Relaxed structures: NiCo2S4

In NiCo2S4, every S atom was replaced by O, Se or Te. Each began in the structure of NiCo2S4, and the atoms and the lattice relaxed within its symmetry.

NiCo2O4 (Fd-3m), spin-polarized, relaxed in r2SCAN (VASP):
{"group": "Fd-3m", "origin": 2, "cell": {"a": 8.019}, "sites": [["Co", "16d", 0, 0, 0.5], ["Ni", "8a", 0.125, 0.125, 0.125], ["O", "32e", 0.0126, 0.0126, 0.7374]]}

NiCo2Se4 (Fd-3m), relaxed in r2SCAN (VASP):
{"group": "Fd-3m", "origin": 2, "cell": {"a": 9.822}, "sites": [["Co", "16d", 0, 0, 0.5], ["Ni", "8a", 0.125, 0.125, 0.125], ["Se", "32e", 0.0089, 0.0089, 0.7411]]}

NiCo2Te4 (Fd-3m), relaxed in r2SCAN (VASP):
{"group": "Fd-3m", "origin": 2, "cell": {"a": 10.54}, "sites": [["Co", "16d", 0, 0, 0.5], ["Ni", "8a", 0.125, 0.125, 0.125], ["Te", "32e", 0.0088, 0.0088, 0.7412]]}

NiCo2Te4 (Fd-3m), relaxed in LDA (CP2K):
{"group": "Fd-3m", "origin": 2, "cell": {"a": 10.428}, "sites": [["Co", "16d", 0, 0, 0.5], ["Ni", "8a", 0.125, 0.125, 0.125], ["Te", "32e", 0.0085, 0.0085, 0.7415]]}

NiCo2Se4 (Fd-3m), held on the lattice of NiCo2S4, relaxed in r2SCAN (VASP):
{"group": "Fd-3m", "origin": 2, "cell": {"a": 9.295}, "sites": [["Co", "16d", 0, 0, 0.5], ["Ni", "8a", 0.125, 0.125, 0.125], ["Se", "32e", 0.0074, 0.0074, 0.7426]]}
